Relaxed structures: GeSiC2

In GeSiC2, every Si atom was replaced by Sn or Pb. Each began in the structure of GeSiC2, and the atoms and the lattice relaxed within its symmetry.

GeSiC2 (P-6m2), relaxed in rev-vdW-DF2 (VASP):
{"group": "P-6m2", "cell": {"a": 3.168, "c": 6.932}, "sites": [["C", "1b", 0, 0, 0.5], ["C", "1c", "1/3", "2/3", 0], ["Ge", "1a", 0, 0, 0], ["Si", "1f", "2/3", "1/3", 0.5]]}

GeSnC2 (P3m1), unstable to distortion according to a learned potential, relaxed in rev-vdW-DF2 (VASP):
{"group": "P3m1", "cell": {"a": 3.364, "c": 5.59}, "sites": [["C", "1b", "1/3", "2/3", 0.418], ["C", "1c", "2/3", "1/3", 0.9425], ["Ge", "1b", "1/3", "2/3", 0.0668], ["Sn", "1a", 0, 0, 0.5727]]}
